Relaxed structures: Ni11Ge2Te4

The amount of S in Ni11Ge2Te4 was varied, by putting it in place of one Te atom (site 4 of 4) in cells of 34 and 17 atoms. In each cell the atoms and the lattice relaxed.

Ni11Ge2Te4 (P4mm), relaxed in PBE+D3(BJ) (our DFT code):
{"group": "P4mm", "cell": {"a": 3.665, "c": 18.778}, "sites": [["Ge", "1a", 0, 0, 0.9982], ["Ge", "1b", 0.5, 0.5, 0.5019], ["Ni", "1a", 0, 0, 0.5028], ["Ni", "1b", 0.5, 0.5, 0.3089], ["Ni", "1b", 0.5, 0.5, 0.9986], ["Ni", "2c", 0, 0.5, 0.0883], ["Ni", "2c", 0, 0.5, 0.4129], ["Ni", "2c", 0, 0.5, 0.5923], ["Ni", "2c", 0, 0.5, 0.9089], ["Te", "1a", 0, 0, 0.3163], ["Te", "1a", 0, 0, 0.6828], ["Te", "1b", 0.5, 0.5, 0.1771], ["Te", "1b", 0.5, 0.5, 0.8183]]}

Ni11Ge2Te4 (P4mm), relaxed in r2SCAN+rVV10 (VASP):
{"group": "P4mm", "cell": {"a": 3.677, "c": 18.989}, "sites": [["Ge", "1a", 0, 0, 0.0022], ["Ge", "1b", 0.5, 0.5, 0.498], ["Ni", "1a", 0, 0, 0.4991], ["Ni", "1b", 0.5, 0.5, 0.0024], ["Ni", "1b", 0.5, 0.5, 0.308], ["Ni", "2c", 0, 0.5, 0.0892], ["Ni", "2c", 0, 0.5, 0.4115], ["Ni", "2c", 0, 0.5, 0.5858], ["Ni", "2c", 0, 0.5, 0.9157], ["Te", "1a", 0, 0, 0.3178], ["Te", "1a", 0, 0, 0.6742], ["Te", "1b", 0.5, 0.5, 0.1762], ["Te", "1b", 0.5, 0.5, 0.8273]]}

S substituting for Te (site 4 of 4) in Ni11Ge2Te4 (P4mm), 12.5% S, relaxed in PBE+D3(BJ) (our DFT code):
{"group": "I4mm", "cell": {"a": 5.166, "c": 37.189}, "sites": [["Ge", "2a", 0, 0, 0.4977], ["Ge", "2a", 0, 0, 0.9978], ["Ge", "4b", 0, 0.5, 0.2529], ["Ni", "2a", 0, 0, 0.2527], ["Ni", "2a", 0, 0, 0.754], ["Ni", "4b", 0, 0.5, 0.1549], ["Ni", "4b", 0, 0.5, 0.4979], ["Ni", "8c", 0.2468, 0.2468, 0.2992], ["Ni", "8c", 0.2494, 0.2494, 0.7077], ["Ni", "8c", 0.2497, 0.2497, 0.9524], ["Ni", "8c", 0.2499, 0.2499, 0.5434], ["S", "2a", 0, 0, 0.3332], ["Te", "2a", 0, 0, 0.1589], ["Te", "2a", 0, 0, 0.6588], ["Te", "2a", 0, 0, 0.8442], ["Te", "4b", 0, 0.5, 0.0885], ["Te", "4b", 0, 0.5, 0.4065]]}

S substituting for Te (site 4 of 4) in Ni11Ge2Te4 (P4mm), 25% S, relaxed in PBE+D3(BJ) (our DFT code):
17
Lattice="3.6434 0 0 0 3.6434 0 0 0 18.2392" pbc="T T T"
Ni 1.822 0 1.529
Ni 0 1.822 1.529
Te 1.822 1.822 3.207
Ni 1.822 1.822 5.682
Te 0 0 5.831
Ni 1.822 0 7.655
Ni 0 1.822 7.655
Ge 1.822 1.822 9.333
Ni 0 0 9.36
Ni 1.822 0 11.082
Ni 0 1.822 11.082
S 0 0 12.318
Te 1.822 1.822 14.659
Ni 1.822 0 16.371
Ni 0 1.822 16.371
Ge 0 0 18.064
Ni 1.822 1.822 18.072

S substituting for Te (site 4 of 4) in Ni11Ge2Te4 (P4mm), 25% S, relaxed in r2SCAN+rVV10 (VASP):
17
Lattice="3.6604 0 0 0 3.6604 0 0 0 18.3309" pbc="T T T"
Ni 1.83 0 1.543
Ni 0 1.83 1.543
Te 1.83 1.83 3.202
Ni 1.83 1.83 5.704
Te 0 0 5.895
Ni 1.83 0 7.683
Ni 0 1.83 7.683
Ge 1.83 1.83 9.328
Ni 0 0 9.356
Ni 1.83 0 11.036
Ni 0 1.83 11.036
S 0 0 12.237
Te 1.83 1.83 14.868
Ni 1.83 0 16.557
Ni 0 1.83 16.557
Ge 0 0 18.21
Ni 1.83 1.83 18.217
